Relaxed structures: Sr4In3AuN4

Biaxial strain was applied to Sr4In3AuN4 in the (001) plane. Positive strain is tensile. The atoms and the rest of the lattice relaxed, so that the only stress is the imposed one.

Sr4In3AuN4 (I4mm), -1.5% biaxial strain in the (001) plane, relaxed in r2SCAN (VASP):
{"group": "I4mm", "cell": {"a": 5.293, "c": 16.881}, "sites": [["Au", "2a", 0, 0, 0.0441], ["In", "2a", 0, 0, 0.5446], ["In", "4b", 0, 0.5, 0.4568], ["N", "2a", 0, 0, 0.1694], ["N", "2a", 0, 0, 0.6661], ["N", "4b", 0, 0.5, 0.3341], ["Sr", "2a", 0, 0, 0.3196], ["Sr", "2a", 0, 0, 0.8221], ["Sr", "4b", 0, 0.5, 0.1762]]}

Sr4In3AuN4 (I4mm), -1.5% biaxial strain in the (001) plane, relaxed in PBEsol (VASP):
{"group": "I4mm", "cell": {"a": 5.238, "c": 16.739}, "sites": [["Au", "2a", 0, 0, 0.0435], ["In", "2a", 0, 0, 0.5447], ["In", "4b", 0, 0.5, 0.4571], ["N", "2a", 0, 0, 0.1687], ["N", "2a", 0, 0, 0.6672], ["N", "4b", 0, 0.5, 0.3334], ["Sr", "2a", 0, 0, 0.3195], ["Sr", "2a", 0, 0, 0.8228], ["Sr", "4b", 0, 0.5, 0.1762]]}

Sr4In3AuN4 (I4mm), -0.75% biaxial strain in the (001) plane, relaxed in r2SCAN (VASP):
{"group": "I4mm", "cell": {"a": 5.334, "c": 16.807}, "sites": [["Au", "2a", 0, 0, 0.0443], ["In", "2a", 0, 0, 0.5442], ["In", "4b", 0, 0.5, 0.4569], ["N", "2a", 0, 0, 0.1698], ["N", "2a", 0, 0, 0.6664], ["N", "4b", 0, 0.5, 0.3337], ["Sr", "2a", 0, 0, 0.3199], ["Sr", "2a", 0, 0, 0.8221], ["Sr", "4b", 0, 0.5, 0.1761]]}

Sr4In3AuN4 (I4mm), -0.75% biaxial strain in the (001) plane, relaxed in PBEsol (VASP):
{"group": "I4mm", "cell": {"a": 5.278, "c": 16.662}, "sites": [["Au", "2a", 0, 0, 0.5436], ["In", "2a", 0, 0, 0.0445], ["In", "4b", 0, 0.5, 0.4572], ["N", "2a", 0, 0, 0.1675], ["N", "2a", 0, 0, 0.6691], ["N", "4b", 0, 0.5, 0.333], ["Sr", "2a", 0, 0, 0.3229], ["Sr", "2a", 0, 0, 0.8198], ["Sr", "4b", 0, 0.5, 0.1761]]}

Sr4In3AuN4 (I4mm), +0.75% biaxial strain in the (001) plane, relaxed in r2SCAN (VASP):
{"group": "I4mm", "cell": {"a": 5.414, "c": 16.671}, "sites": [["Au", "2a", 0, 0, 0.5447], ["In", "2a", 0, 0, 0.0437], ["In", "4b", 0, 0.5, 0.4571], ["N", "2a", 0, 0, 0.1668], ["N", "2a", 0, 0, 0.6705], ["N", "4b", 0, 0.5, 0.3329], ["Sr", "2a", 0, 0, 0.3221], ["Sr", "2a", 0, 0, 0.8204], ["Sr", "4b", 0, 0.5, 0.1759]]}

Sr4In3AuN4 (I4mm), +0.75% biaxial strain in the (001) plane, relaxed in PBEsol (VASP):
{"group": "I4mm", "cell": {"a": 5.358, "c": 16.52}, "sites": [["Au", "2a", 0, 0, 0.544], ["In", "2a", 0, 0, 0.0438], ["In", "4b", 0, 0.5, 0.4575], ["N", "2a", 0, 0, 0.1679], ["N", "2a", 0, 0, 0.6698], ["N", "4b", 0, 0.5, 0.3322], ["Sr", "2a", 0, 0, 0.323], ["Sr", "2a", 0, 0, 0.8204], ["Sr", "4b", 0, 0.5, 0.1758]]}

Sr4In3AuN4 (I4mm), +1.5% biaxial strain in the (001) plane, relaxed in r2SCAN (VASP):
{"group": "I4mm", "cell": {"a": 5.454, "c": 16.608}, "sites": [["Au", "2a", 0, 0, 0.545], ["In", "2a", 0, 0, 0.0434], ["In", "4b", 0, 0.5, 0.4572], ["N", "2a", 0, 0, 0.167], ["N", "2a", 0, 0, 0.6709], ["N", "4b", 0, 0.5, 0.3326], ["Sr", "2a", 0, 0, 0.3221], ["Sr", "2a", 0, 0, 0.8206], ["Sr", "4b", 0, 0.5, 0.1757]]}

Sr4In3AuN4 (I4mm), +1.5% biaxial strain in the (001) plane, relaxed in PBEsol (VASP):
{"group": "I4mm", "cell": {"a": 5.398, "c": 16.456}, "sites": [["Au", "2a", 0, 0, 0.0442], ["In", "2a", 0, 0, 0.5435], ["In", "4b", 0, 0.5, 0.4576], ["N", "2a", 0, 0, 0.1702], ["N", "2a", 0, 0, 0.668], ["N", "4b", 0, 0.5, 0.3319], ["Sr", "2a", 0, 0, 0.3207], ["Sr", "2a", 0, 0, 0.823], ["Sr", "4b", 0, 0.5, 0.1757]]}

Sr4In3AuN4 (I4mm), +1.5% biaxial strain in the (001) plane, other dimensions held, relaxed in r2SCAN (VASP):
{"group": "I4mm", "cell": {"a": 5.454, "c": 16.737}, "sites": [["Au", "2a", 0, 0, 0.5458], ["In", "2a", 0, 0, 0.0438], ["In", "4b", 0, 0.5, 0.4567], ["N", "2a", 0, 0, 0.1667], ["N", "2a", 0, 0, 0.671], ["N", "4b", 0, 0.5, 0.3328], ["Sr", "2a", 0, 0, 0.3218], ["Sr", "2a", 0, 0, 0.8203], ["Sr", "4b", 0, 0.5, 0.1758]]}

Sr4In3AuN4 (I4mm), +1.5% biaxial strain in the (001) plane, other dimensions held, relaxed in PBEsol (VASP):
{"group": "I4mm", "cell": {"a": 5.398, "c": 16.589}, "sites": [["Au", "2a", 0, 0, 0.045], ["In", "2a", 0, 0, 0.544], ["In", "4b", 0, 0.5, 0.4571], ["N", "2a", 0, 0, 0.1702], ["N", "2a", 0, 0, 0.6677], ["N", "4b", 0, 0.5, 0.3322], ["Sr", "2a", 0, 0, 0.3203], ["Sr", "2a", 0, 0, 0.8226], ["Sr", "4b", 0, 0.5, 0.1758]]}
